Relaxed structures: Sc5Hf3N8

In Sc5Hf3N8, one N atom in 16 (next to 3 Hf and 3 Sc) was replaced by B or P. All runs used one cell of 32 atoms, in which the atoms and the lattice relaxed.

Sc5Hf3N8 (R-3m), relaxed in HSE03:
{"group": "R-3m", "cell": {"a": 6.362, "c": 15.583}, "sites": [["Hf", "9e", 0, 0.5, 0], ["N", "6c", 0, 0, 0.2512], ["N", "18h", 0.0024, 0.5012, 0.2512], ["Sc", "3a", 0, 0, 0], ["Sc", "3b", 0, 0, 0.5], ["Sc", "9d", 0, 0.5, 0.5]]}

B substituting for N (next to 3 Hf and 3 Sc) in Sc5Hf3N8 (R-3m), 1 in 16, relaxed in r2SCAN:
{"group": "R3m", "cell": {"a": 6.406, "c": 31.369}, "sites": [["B", "3a", 0, 0, 0.1252], ["Hf", "9b", 0.1668, 0.3335, 0.8333], ["Hf", "9b", 0.1671, 0.3342, 0.3333], ["N", "3a", 0, 0, 0.3728], ["N", "3a", 0, 0, 0.6259], ["N", "3a", 0, 0, 0.8759], ["N", "9b", 0.007, 0.5035, 0.3731], ["N", "9b", 0.167, 0.334, 0.2088], ["N", "9b", 0.1683, 0.3365, 0.9592], ["N", "9b", 0.1684, 0.3368, 0.4593], ["Sc", "3a", 0, 0, 0.0003], ["Sc", "3a", 0, 0, 0.2498], ["Sc", "3a", 0, 0, 0.5], ["Sc", "3a", 0, 0, 0.7503], ["Sc", "9b", 0.0005, 0.5002, 0.2498], ["Sc", "9b", 0.1688, 0.3376, 0.0833]]}

B substituting for N (next to 3 Hf and 3 Sc) in Sc5Hf3N8 (R-3m), 1 in 16, relaxed in PBEsol:
{"group": "R3m", "cell": {"a": 6.363, "c": 31.151}, "sites": [["B", "3a", 0, 0, 0.125], ["Hf", "9b", 0.0011, 0.5005, 0.5001], ["Hf", "9b", 0.1671, 0.3343, 0.3333], ["N", "3a", 0, 0, 0.3731], ["N", "3a", 0, 0, 0.6256], ["N", "3a", 0, 0, 0.8759], ["N", "9b", 0.006, 0.503, 0.3734], ["N", "9b", 0.1671, 0.3341, 0.2088], ["N", "9b", 0.168, 0.336, 0.959], ["N", "9b", 0.1681, 0.3362, 0.4591], ["Sc", "3a", 0, 0, 0.0003], ["Sc", "3a", 0, 0, 0.2498], ["Sc", "3a", 0, 0, 0.5], ["Sc", "3a", 0, 0, 0.7503], ["Sc", "9b", 0.0007, 0.5004, 0.2499], ["Sc", "9b", 0.1693, 0.3387, 0.0831]]}

B substituting for N (next to 3 Hf and 3 Sc) in Sc5Hf3N8 (R-3m), 1 in 16, relaxed in HSE06:
{"group": "R3m", "cell": {"a": 6.397, "c": 31.315}, "sites": [["B", "3a", 0, 0, 0.8749], ["Hf", "9b", 0.0003, 0.5002, 0.5001], ["Hf", "9b", 0.0008, 0.5004, 0], ["N", "3a", 0, 0, 0.1239], ["N", "3a", 0, 0, 0.3744], ["N", "3a", 0, 0, 0.627], ["N", "9b", 0.0013, 0.5006, 0.1244], ["N", "9b", 0.0027, 0.5014, 0.3743], ["N", "9b", 0.0031, 0.5016, 0.8742], ["N", "9b", 0.17, 0.3399, 0.9602], ["Sc", "3a", 0, 0, 0.2497], ["Sc", "3a", 0, 0, 0.5], ["Sc", "3a", 0, 0, 0.7502], ["Sc", "3a", 0, 0, 0.9997], ["Sc", "9b", 0.0043, 0.5022, 0.2501], ["Sc", "9b", 0.1669, 0.3338, 0.0835]]}

B substituting for N (next to 3 Hf and 3 Sc) in Sc5Hf3N8 (R-3m), 1 in 16, relaxed in HSE03:
{"group": "R3m", "cell": {"a": 6.399, "c": 31.326}, "sites": [["B", "3a", 0, 0, 0.8749], ["Hf", "9b", 0.0002, 0.5001, 0.5001], ["Hf", "9b", 0.0009, 0.5004, 0], ["N", "3a", 0, 0, 0.124], ["N", "3a", 0, 0, 0.3743], ["N", "3a", 0, 0, 0.627], ["N", "9b", 0.0012, 0.5006, 0.1244], ["N", "9b", 0.0027, 0.5014, 0.3743], ["N", "9b", 0.0031, 0.5016, 0.8742], ["N", "9b", 0.17, 0.3399, 0.9601], ["Sc", "3a", 0, 0, 0.2497], ["Sc", "3a", 0, 0, 0.5], ["Sc", "3a", 0, 0, 0.7502], ["Sc", "3a", 0, 0, 0.9997], ["Sc", "9b", 0.0044, 0.5022, 0.2501], ["Sc", "9b", 0.1669, 0.3339, 0.0835]]}

P substituting for N (next to 3 Hf and 3 Sc) in Sc5Hf3N8 (R-3m), 1 in 16, relaxed in r2SCAN:
{"group": "R3m", "cell": {"a": 6.448, "c": 31.578}, "sites": [["Hf", "9b", 0.0025, 0.5012, 0.0008], ["Hf", "9b", 0.1728, 0.3456, 0.8308], ["N", "3a", 0, 0, 0.1232], ["N", "3a", 0, 0, 0.3742], ["N", "3a", 0, 0, 0.6282], ["N", "9b", 0.0032, 0.5016, 0.3741], ["N", "9b", 0.0036, 0.5018, 0.8737], ["N", "9b", 0.1669, 0.3339, 0.4577], ["N", "9b", 0.1705, 0.341, 0.9605], ["P", "3a", 0, 0, 0.877], ["Sc", "3a", 0, 0, 0.2496], ["Sc", "3a", 0, 0, 0.4998], ["Sc", "3a", 0, 0, 0.7498], ["Sc", "3a", 0, 0, 0.9999], ["Sc", "9b", 0.0189, 0.5095, 0.2525], ["Sc", "9b", 0.1678, 0.3355, 0.0827]]}

P substituting for N (next to 3 Hf and 3 Sc) in Sc5Hf3N8 (R-3m), 1 in 16, relaxed in PBEsol:
{"group": "R3m", "cell": {"a": 6.405, "c": 31.363}, "sites": [["Hf", "9b", 0.0124, 0.5062, 0.5026], ["Hf", "9b", 0.1679, 0.3358, 0.3325], ["N", "3a", 0, 0, 0.3719], ["N", "3a", 0, 0, 0.6256], ["N", "3a", 0, 0, 0.877], ["N", "9b", 0.0003, 0.5002, 0.8757], ["N", "9b", 0.0067, 0.5034, 0.3731], ["N", "9b", 0.1679, 0.3359, 0.9591], ["N", "9b", 0.1682, 0.3363, 0.4595], ["P", "3a", 0, 0, 0.1228], ["Sc", "3a", 0, 0, 0.0001], ["Sc", "3a", 0, 0, 0.2502], ["Sc", "3a", 0, 0, 0.5002], ["Sc", "3a", 0, 0, 0.7503], ["Sc", "9b", 0.0022, 0.5011, 0.2507], ["Sc", "9b", 0.1764, 0.3527, 0.0807]]}

P substituting for N (next to 3 Hf and 3 Sc) in Sc5Hf3N8 (R-3m), 1 in 16, relaxed in HSE06:
{"group": "R3m", "cell": {"a": 6.436, "c": 31.519}, "sites": [["Hf", "9b", 0.0025, 0.5013, 0.0008], ["Hf", "9b", 0.1728, 0.3456, 0.8309], ["N", "3a", 0, 0, 0.123], ["N", "3a", 0, 0, 0.3744], ["N", "3a", 0, 0, 0.6279], ["N", "9b", 0.0001, 0.5, 0.1242], ["N", "9b", 0.0027, 0.5014, 0.3742], ["N", "9b", 0.003, 0.5015, 0.8738], ["N", "9b", 0.1702, 0.3405, 0.9604], ["P", "3a", 0, 0, 0.8771], ["Sc", "3a", 0, 0, 0.2496], ["Sc", "3a", 0, 0, 0.4998], ["Sc", "3a", 0, 0, 0.7498], ["Sc", "3a", 0, 0, 0.9999], ["Sc", "9b", 0.019, 0.5095, 0.2524], ["Sc", "9b", 0.1678, 0.3355, 0.0827]]}

P substituting for N (next to 3 Hf and 3 Sc) in Sc5Hf3N8 (R-3m), 1 in 16, relaxed in HSE03:
{"group": "R3m", "cell": {"a": 6.439, "c": 31.531}, "sites": [["Hf", "9b", 0.0025, 0.5013, 0.0008], ["Hf", "9b", 0.1728, 0.3456, 0.8309], ["N", "3a", 0, 0, 0.123], ["N", "3a", 0, 0, 0.3744], ["N", "3a", 0, 0, 0.6279], ["N", "9b", 0, 0.5, 0.1242], ["N", "9b", 0.0027, 0.5014, 0.3742], ["N", "9b", 0.003, 0.5015, 0.8738], ["N", "9b", 0.1702, 0.3405, 0.9604], ["P", "3a", 0, 0, 0.8771], ["Sc", "3a", 0, 0, 0.2496], ["Sc", "3a", 0, 0, 0.4998], ["Sc", "3a", 0, 0, 0.7498], ["Sc", "3a", 0, 0, 0.9999], ["Sc", "9b", 0.019, 0.5095, 0.2525], ["Sc", "9b", 0.1678, 0.3355, 0.0827]]}
